LaYMn4Si4 (P4/mmm)

The starting structure is Materials Project mp-1222755.

Method
VASP relaxed the atoms and the lattice in PBE, with PBE PAW potentials (Si, Mn_pv, Y_sv, La), a 520 eV cutoff, Gaussian smearing of 0.1 eV and 7×7×3 k-points along the computed cell's own vectors. The spins are collinear and spin–orbit coupling is left out, so no moment has an orbital part. An atom's moment is the part within a sphere round it, so the atoms' moments needn't add up to the cell's. In a test, such moments on V to Ni lay typically 0.2 to 0.4 μB from measured ordered moments. In a test, a search of spin orders like the one below ended with antiparallel spins for three in four known antiferromagnets, and with parallel ones for seven in eight ferromagnets.

Computing times, on virtual CPUs of a shared Intel Xeon server
Method | k-points | Work | Runs | Total CPU time
PBE (VASP) | 7×7×3 | 1 cell of 10 atoms, relaxed | 5 | 60 min
A total includes any relaxation, mostly from another method's geometry, and further runs for band edges, spin states, other properties or references, whose cells and meshes can differ.

The PBE formation energy is against the pure elements, each relaxed by the same method, and has no fitted corrections. In a test on known compounds, such values lay typically 0.05 eV per atom from measured enthalpies, and over 0.18 in one case of ten. It doesn't show whether the crystal is stable against other compounds.

Results
Net spin moment of the 10-atom cell: PBE gives 7.05 μB
Formation energy: PBE gives −0.578 eV/atom
Volume: PBE gives 16.37 Å³ per atom

In PBE the state given has parallel spins, and no gap or one of under 0.1 eV. Its spins started with sizes of 4 μB on Mn. The crystal was first relaxed from a start with parallel spins, and two other patterns of signs were then tried at that geometry. The first state is the one given. The nearest other had antiparallel spins that cancel, and lay within 1 meV per atom of Mn of it, above or below. So small a difference leaves the true order open. The relaxation kept the symmetry of the atoms and their starting spins. Any distortions of under 0.02 Å were then averaged out.

Structure
The crystal is tetragonal, P4/mmm (No. 123), with a = 3.946 Å, c = 10.513 Å. These and the sites are of the conventional cell, and the computed one has 10 atoms.

Element | Site | Position | Spin moment in PBE (μB)
Si | 2h | 1/2, 1/2, 0.1315 | −0.09
Si | 2g | 0, 0, 0.3817 | −0.08
Mn | 4i | 0, 1/2, 0.2571 | 1.90
Y | 1d | 1/2, 1/2, 1/2 | −0.08
La | 1a | 0, 0, 0 | −0.08